Relaxed structures: MnPdAl2

One point defect at a time was put into MnPdAl2: Al-on-Mn antisite; Mn-on-Pd antisite. The perfect cell has 32 atoms. Its lattice was held, and the atoms relaxed.

MnPdAl2 (P4/mmm), spin-polarized, relaxed in r2SCAN (VASP):
{"group": "P4/mmm", "cell": {"a": 2.887, "c": 6.738}, "sites": [["Al", "2h", 0.5, 0.5, 0.2502], ["Mn", "1a", 0, 0, 0], ["Pd", "1b", 0, 0, 0.5]]}

A neutral Al-on-Mn antisite in MnPdAl2 (P4/mmm), 32-atom cell, spin-polarized, relaxed in r2SCAN (VASP):
{"group": "I4/mmm", "cell": {"a": 8.166, "c": 13.476}, "sites": [["Al", "2a", 0, 0, 0], ["Al", "16n", 0, 0.251, 0.3779], ["Al", "16n", 0, 0.2525, 0.13], ["Mn", "2b", 0, 0, 0.5], ["Mn", "4c", 0, 0.5, 0], ["Mn", "8h", 0.2429, 0.2429, 0], ["Pd", "4d", 0, 0.5, 0.25], ["Pd", "4e", 0, 0, 0.2595], ["Pd", "8f", 0.25, 0.25, 0.25]]}

A neutral Al-on-Mn antisite in MnPdAl2 (P4/mmm), 32-atom cell, spin-polarized, relaxed in PBEsol (GPAW):
{"group": "I4/mmm", "cell": {"a": 7.992, "c": 13.438}, "sites": [["Al", "2a", 0, 0, 0], ["Al", "16n", 0, 0.2508, 0.3839], ["Al", "16n", 0, 0.2551, 0.1267], ["Mn", "2b", 0, 0, 0.5], ["Mn", "4c", 0, 0.5, 0], ["Mn", "8h", 0.2395, 0.2395, 0], ["Pd", "4d", 0, 0.5, 0.25], ["Pd", "4e", 0, 0, 0.2607], ["Pd", "8f", 0.25, 0.25, 0.25]]}

A neutral Mn-on-Pd antisite in MnPdAl2 (P4/mmm), 32-atom cell, spin-polarized, relaxed in r2SCAN (VASP):
{"group": "I4/mmm", "cell": {"a": 8.166, "c": 13.476}, "sites": [["Al", "16n", 0, 0.2489, 0.3752], ["Al", "16n", 0, 0.2534, 0.1266], ["Mn", "2a", 0, 0, 0], ["Mn", "4d", 0, 0.5, 0.25], ["Mn", "4e", 0, 0, 0.2489], ["Mn", "8f", 0.25, 0.25, 0.25], ["Pd", "2b", 0, 0, 0.5], ["Pd", "4c", 0, 0.5, 0], ["Pd", "8h", 0.2454, 0.2454, 0]]}

A neutral Mn-on-Pd antisite in MnPdAl2 (P4/mmm), 32-atom cell, spin-polarized, relaxed in PBEsol (GPAW):
{"group": "I4/mmm", "cell": {"a": 7.992, "c": 13.438}, "sites": [["Al", "16n", 0, 0.2468, 0.1268], ["Al", "16n", 0, 0.2486, 0.3696], ["Mn", "2a", 0, 0, 0], ["Mn", "4d", 0, 0.5, 0.25], ["Mn", "4e", 0, 0, 0.2466], ["Mn", "8f", 0.25, 0.25, 0.25], ["Pd", "2b", 0, 0, 0.5], ["Pd", "4c", 0, 0.5, 0], ["Pd", "8h", 0.2496, 0.2496, 0]]}
